Relaxed structures: PdSi

Biaxial strain was applied to PdSi in the (100) plane. Positive strain is tensile. The atoms and the rest of the lattice relaxed, so that the only stress is the imposed one.

PdSi (Pnma), relaxed in r2SCAN-L (VASP):
{"group": "Pnma", "cell": {"a": 5.6, "b": 3.455, "c": 6.208}, "sites": [["Pd", "4c", 0.0037, 0.25, 0.8092], ["Si", "4c", 0.175, 0.25, 0.4295]]}

PdSi (Pnma), relaxed in HSE03 (our DFT code):
{"group": "Pnma", "cell": {"a": 5.649, "b": 3.378, "c": 6.145}, "sites": [["Pd", "4c", 0.0027, 0.25, 0.8088], ["Si", "4c", 0.1776, 0.25, 0.4297]]}

PdSi (Pnma), -1.2% biaxial strain in the (100) plane, relaxed in r2SCAN (our DFT code):
{"group": "Pnma", "cell": {"a": 5.636, "b": 3.413, "c": 6.065}, "sites": [["Pd", "4c", 0.0034, 0.25, 0.8092], ["Si", "4c", 0.1757, 0.25, 0.4283]]}

PdSi (Pnma), -1.2% biaxial strain in the (100) plane, relaxed in PBEsol (our DFT code):
{"group": "Pnma", "cell": {"a": 5.614, "b": 3.405, "c": 6.013}, "sites": [["Pd", "4c", 0.0057, 0.25, 0.8105], ["Si", "4c", 0.1764, 0.25, 0.4266]]}

PdSi (Pnma), -1.2% biaxial strain in the (100) plane, relaxed in r2SCAN-L (VASP):
{"group": "Pnma", "cell": {"a": 5.673, "b": 3.413, "c": 6.133}, "sites": [["Pd", "4c", 0.0039, 0.25, 0.8091], ["Si", "4c", 0.1756, 0.25, 0.4298]]}

PdSi (Pnma), -1.2% biaxial strain in the (100) plane, relaxed in HSE06 (our DFT code):
{"group": "Pnma", "cell": {"a": 5.7, "b": 3.336, "c": 6.062}, "sites": [["Pd", "4c", 0.0033, 0.25, 0.8088], ["Si", "4c", 0.1779, 0.25, 0.4301]]}

PdSi (Pnma), -2.4% biaxial strain in the (100) plane, relaxed in r2SCAN (our DFT code):
{"group": "Pnma", "cell": {"a": 5.723, "b": 3.371, "c": 5.992}, "sites": [["Pd", "4c", 0.0037, 0.25, 0.8091], ["Si", "4c", 0.1764, 0.25, 0.4288]]}

PdSi (Pnma), -2.4% biaxial strain in the (100) plane, relaxed in PBEsol (our DFT code):
{"group": "Pnma", "cell": {"a": 5.704, "b": 3.363, "c": 5.94}, "sites": [["Pd", "4c", 0.0062, 0.25, 0.8103], ["Si", "4c", 0.1776, 0.25, 0.4272]]}

PdSi (Pnma), -2.4% biaxial strain in the (100) plane, relaxed in r2SCAN-L (VASP):
{"group": "Pnma", "cell": {"a": 5.761, "b": 3.372, "c": 6.059}, "sites": [["Pd", "4c", 0.004, 0.25, 0.8088], ["Si", "4c", 0.1766, 0.25, 0.4301]]}

PdSi (Pnma), -2.4% biaxial strain in the (100) plane, relaxed in HSE06 (our DFT code):
{"group": "Pnma", "cell": {"a": 5.764, "b": 3.295, "c": 5.988}, "sites": [["Pd", "4c", 0.0041, 0.25, 0.8086], ["Si", "4c", 0.1785, 0.25, 0.4306]]}

PdSi (Pnma), -3.6% biaxial strain in the (100) plane, relaxed in r2SCAN (our DFT code):
{"group": "Pnma", "cell": {"a": 5.806, "b": 3.33, "c": 5.918}, "sites": [["Pd", "4c", 0.0041, 0.25, 0.8088], ["Si", "4c", 0.1775, 0.25, 0.4292]]}

PdSi (Pnma), -3.6% biaxial strain in the (100) plane, relaxed in PBEsol (our DFT code):
{"group": "Pnma", "cell": {"a": 5.79, "b": 3.322, "c": 5.867}, "sites": [["Pd", "4c", 0.0066, 0.25, 0.8099], ["Si", "4c", 0.1789, 0.25, 0.4277]]}

PdSi (Pnma), -3.6% biaxial strain in the (100) plane, relaxed in r2SCAN-L (VASP):
{"group": "Pnma", "cell": {"a": 5.842, "b": 3.33, "c": 5.984}, "sites": [["Pd", "4c", 0.0043, 0.25, 0.8086], ["Si", "4c", 0.1776, 0.25, 0.4305]]}

PdSi (Pnma), -3.6% biaxial strain in the (100) plane, relaxed in HSE06 (our DFT code):
{"group": "Pnma", "cell": {"a": 5.871, "b": 3.255, "c": 5.915}, "sites": [["Pd", "4c", 0.0045, 0.25, 0.8076], ["Si", "4c", 0.1807, 0.25, 0.431]]}

PdSi (Pnma), -3.6% biaxial strain in the (100) plane, relaxed in HSE03 (our DFT code):
{"group": "Pnma", "cell": {"a": 5.871, "b": 3.258, "c": 5.922}, "sites": [["Pd", "4c", 0.0045, 0.25, 0.8077], ["Si", "4c", 0.1806, 0.25, 0.431]]}

PdSi (Pnma), -3.6% biaxial strain in the (100) plane, other dimensions held, relaxed in r2SCAN (our DFT code):
{"group": "Pnma", "cell": {"a": 5.569, "b": 3.33, "c": 5.918}, "sites": [["Pd", "4c", 0.0071, 0.25, 0.8114], ["Si", "4c", 0.1735, 0.25, 0.4286]]}

PdSi (Pnma), -3.6% biaxial strain in the (100) plane, other dimensions held, relaxed in PBEsol (our DFT code):
{"group": "Pnma", "cell": {"a": 5.543, "b": 3.322, "c": 5.867}, "sites": [["Pd", "4c", 0.0092, 0.25, 0.8124], ["Si", "4c", 0.1741, 0.25, 0.427]]}

PdSi (Pnma), -3.6% biaxial strain in the (100) plane, other dimensions held, relaxed in r2SCAN-L (VASP):
{"group": "Pnma", "cell": {"a": 5.599, "b": 3.33, "c": 5.984}, "sites": [["Pd", "4c", 0.0073, 0.25, 0.8114], ["Si", "4c", 0.1729, 0.25, 0.4301]]}

PdSi (Pnma), -3.6% biaxial strain in the (100) plane, other dimensions held, relaxed in HSE06 (our DFT code):
{"group": "Pnma", "cell": {"a": 5.644, "b": 3.255, "c": 5.915}, "sites": [["Pd", "4c", 0.0068, 0.25, 0.8104], ["Si", "4c", 0.1762, 0.25, 0.4307]]}
